Relaxed structures: FeB

The amount of Co in FeB was varied, by putting it in place of one Fe atom in cells of 32, 16 and 8 atoms. In each cell the atoms and the lattice relaxed.

Co substituting for Fe in FeB (Pnma), 6.25% Co, spin-polarized, relaxed in PBE:
32
Lattice="-5.3903 0 -3.9844 5.3939 0 -3.9893 0.0018 -5.909 -3.9869" pbc="T T T"
Co 0.963 -5.17 -10.446
B -2.498 -5.17 -9.48
Fe -0.959 -3.684 -9.486
B 0.189 -5.17 -8.468
Fe 1.752 -3.69 -8.463
B 0.193 -2.213 -8.449
Fe -1.711 -5.17 -7.486
Fe 3.653 -5.17 -7.503
B -0.182 -3.697 -7.515
Fe -1.731 -2.215 -7.488
B -0.169 -0.739 -7.474
Fe 0.959 -5.17 -6.462
B -2.897 -3.692 -6.465
B 2.516 -3.698 -6.451
Fe 0.955 -2.247 -6.463
B 2.495 -0.74 -6.467
B -2.529 -5.17 -5.526
Fe -0.96 -3.698 -5.492
B -2.509 -2.213 -5.507
B 2.883 -2.218 -5.509
Fe -0.961 -0.748 -5.499
Fe 1.737 -3.69 -4.467
B 0.192 -2.219 -4.463
Fe -3.655 -0.742 -4.465
Fe 1.75 -0.742 -4.476
B 0.198 -5.17 -4.438
B -0.171 -3.693 -3.487
Fe -1.733 -2.217 -3.501
B -0.184 -0.735 -3.528
Fe 0.953 -2.185 -2.476
B 2.514 -0.734 -2.465
Fe -0.962 -0.734 -1.505

Co substituting for Fe in FeB (Pnma), 12.5% Co, spin-polarized, relaxed in PBE:
16
Lattice="-0.0042 2.9647 3.9804 -0.0042 -2.9647 3.9804 5.3731 0 -0.0056" pbc="T T T"
B 2.482 -0.74 1.507
Co 0.951 0.741 1.506
B 2.852 0.741 2.446
Fe 4.409 -0.736 2.472
B 0.193 -2.224 3.516
Fe 1.738 -0.736 3.491
B 0.191 0.741 3.503
Fe 1.738 2.218 3.491
Fe 3.651 -2.224 4.459
B 5.199 -0.746 4.457
Fe 3.643 0.741 4.461
B 5.199 2.228 4.457
B 2.477 -0.743 5.488
Fe 0.931 0.741 5.492
B 2.86 0.741 6.443
Fe 4.405 -0.746 6.453

Co substituting for Fe in FeB (Pnma), 25% Co, spin-polarized, relaxed in PBE:
8
Lattice="0 2.9706 0 -0.0131 0 3.9666 5.3676 0 -0.0176" pbc="T T T"
Fe 3.654 0.743 0.47
B 5.211 2.228 0.474
Co 0.932 0.743 1.502
B 2.465 2.228 1.492
B 2.842 0.743 2.432
Fe 4.392 2.228 2.458
B 0.188 0.743 3.498
Fe 1.734 2.228 3.471
